Relaxed structures: Ta4Mo

In Ta4Mo, every Ta atom was replaced by Ti, Pd or Hf. Each began in the structure of Ta4Mo, and the atoms and the lattice relaxed within its symmetry.

Ta4Mo (R-3m), relaxed in optB86b-vdW (VASP):
{"group": "R-3m", "cell": {"a": 4.609, "c": 14.174}, "sites": [["Mo", "3a", 0, 0, 0], ["Ta", "6c", 0, 0, 0.1947], ["Ta", "6c", 0, 0, 0.3971]]}

Ta4Mo (R-3m), relaxed in LAK (VASP):
{"group": "R-3m", "cell": {"a": 4.703, "c": 14.385}, "sites": [["Mo", "3a", 0, 0, 0], ["Ta", "6c", 0, 0, 0.1924], ["Ta", "6c", 0, 0, 0.3971]]}

Ta4Mo (R-3m), relaxed in SCAN+rVV10 (VASP):
{"group": "R-3m", "cell": {"a": 4.567, "c": 14.129}, "sites": [["Mo", "3a", 0, 0, 0], ["Ta", "6c", 0, 0, 0.1947], ["Ta", "6c", 0, 0, 0.397]]}

Ti4Mo (R-3m), relaxed in optB86b-vdW (VASP):
{"group": "R-3m", "cell": {"a": 4.537, "c": 13.764}, "sites": [["Mo", "3a", 0, 0, 0], ["Ti", "6c", 0, 0, 0.1813], ["Ti", "6c", 0, 0, 0.3979]]}

Ti4Mo (R-3m), relaxed in LAK (VASP):
{"group": "R-3m", "cell": {"a": 4.659, "c": 13.93}, "sites": [["Mo", "3a", 0, 0, 0], ["Ti", "6c", 0, 0, 0.1808], ["Ti", "6c", 0, 0, 0.397]]}

Ti4Mo (R-3m), relaxed in SCAN+rVV10 (VASP):
{"group": "R-3m", "cell": {"a": 4.55, "c": 13.804}, "sites": [["Mo", "3a", 0, 0, 0], ["Ti", "6c", 0, 0, 0.1802], ["Ti", "6c", 0, 0, 0.3984]]}

Pd4Mo (R-3m), unstable to distortion according to a learned potential, relaxed in r2SCAN (our DFT code):
{"group": "R-3m", "cell": {"a": 4.385, "c": 13.535}, "sites": [["Mo", "3a", 0, 0, 0], ["Pd", "6c", 0, 0, 0.198], ["Pd", "6c", 0, 0, 0.3962]]}

Pd4Mo (R-3m), unstable to distortion according to a learned potential, relaxed in PBEsol (our DFT code):
{"group": "R-3m", "cell": {"a": 4.355, "c": 13.446}, "sites": [["Mo", "3a", 0, 0, 0], ["Pd", "6c", 0, 0, 0.1987], ["Pd", "6c", 0, 0, 0.3969]]}

Pd4Mo (R-3m), unstable to distortion according to a learned potential, relaxed in optB86b-vdW (VASP):
{"group": "R-3m", "cell": {"a": 4.385, "c": 13.535}, "sites": [["Mo", "3a", 0, 0, 0], ["Pd", "6c", 0, 0, 0.1986], ["Pd", "6c", 0, 0, 0.3968]]}

Pd4Mo (R-3m), unstable to distortion according to a learned potential, relaxed in LAK (VASP):
{"group": "R-3m", "cell": {"a": 4.491, "c": 13.865}, "sites": [["Mo", "3a", 0, 0, 0], ["Pd", "6c", 0, 0, 0.1967], ["Pd", "6c", 0, 0, 0.3948]]}

Pd4Mo (R-3m), unstable to distortion according to a learned potential, relaxed in SCAN+rVV10 (VASP):
{"group": "R-3m", "cell": {"a": 4.362, "c": 13.47}, "sites": [["Mo", "3a", 0, 0, 0], ["Pd", "6c", 0, 0, 0.198], ["Pd", "6c", 0, 0, 0.3963]]}

Hf4Mo (R-3m), relaxed in optB86b-vdW (VASP):
{"group": "R-3m", "cell": {"a": 4.869, "c": 14.788}, "sites": [["Hf", "6c", 0, 0, 0.1782], ["Hf", "6c", 0, 0, 0.3957], ["Mo", "3a", 0, 0, 0]]}

Hf4Mo (R-3m), relaxed in LAK (VASP):
{"group": "R-3m", "cell": {"a": 4.998, "c": 14.94}, "sites": [["Hf", "6c", 0, 0, 0.177], ["Hf", "6c", 0, 0, 0.395], ["Mo", "3a", 0, 0, 0]]}

Hf4Mo (R-3m), relaxed in SCAN+rVV10 (VASP):
{"group": "R-3m", "cell": {"a": 4.819, "c": 14.777}, "sites": [["Hf", "6c", 0, 0, 0.1776], ["Hf", "6c", 0, 0, 0.3959], ["Mo", "3a", 0, 0, 0]]}

Pd4Mo (R-3m), held on the lattice of Ta4Mo, relaxed in r2SCAN (our DFT code):
{"group": "R-3m", "cell": {"a": 4.614, "c": 14.221}, "sites": [["Mo", "3a", 0, 0, 0], ["Pd", "6c", 0, 0, 0.1938], ["Pd", "6c", 0, 0, 0.3906]]}

Pd4Mo (R-3m), held on the lattice of Ta4Mo, relaxed in PBEsol (our DFT code):
{"group": "R-3m", "cell": {"a": 4.584, "c": 14.097}, "sites": [["Mo", "3a", 0, 0, 0], ["Pd", "6c", 0, 0, 0.1959], ["Pd", "6c", 0, 0, 0.3927]]}

Pd4Mo (R-3m), held on the lattice of Ta4Mo, relaxed in optB86b-vdW (VASP):
{"group": "R-3m", "cell": {"a": 4.609, "c": 14.176}, "sites": [["Mo", "3a", 0, 0, 0], ["Pd", "6c", 0, 0, 0.1958], ["Pd", "6c", 0, 0, 0.3929]]}

Pd4Mo (R-3m), held on the lattice of Ta4Mo, relaxed in LAK (VASP):
{"group": "R-3m", "cell": {"a": 4.702, "c": 14.386}, "sites": [["Mo", "3a", 0, 0, 0], ["Pd", "6c", 0, 0, 0.1919], ["Pd", "6c", 0, 0, 0.3901]]}

Pd4Mo (R-3m), held on the lattice of Ta4Mo, relaxed in SCAN+rVV10 (VASP):
{"group": "R-3m", "cell": {"a": 4.567, "c": 14.13}, "sites": [["Mo", "3a", 0, 0, 0], ["Pd", "6c", 0, 0, 0.1942], ["Pd", "6c", 0, 0, 0.391]]}
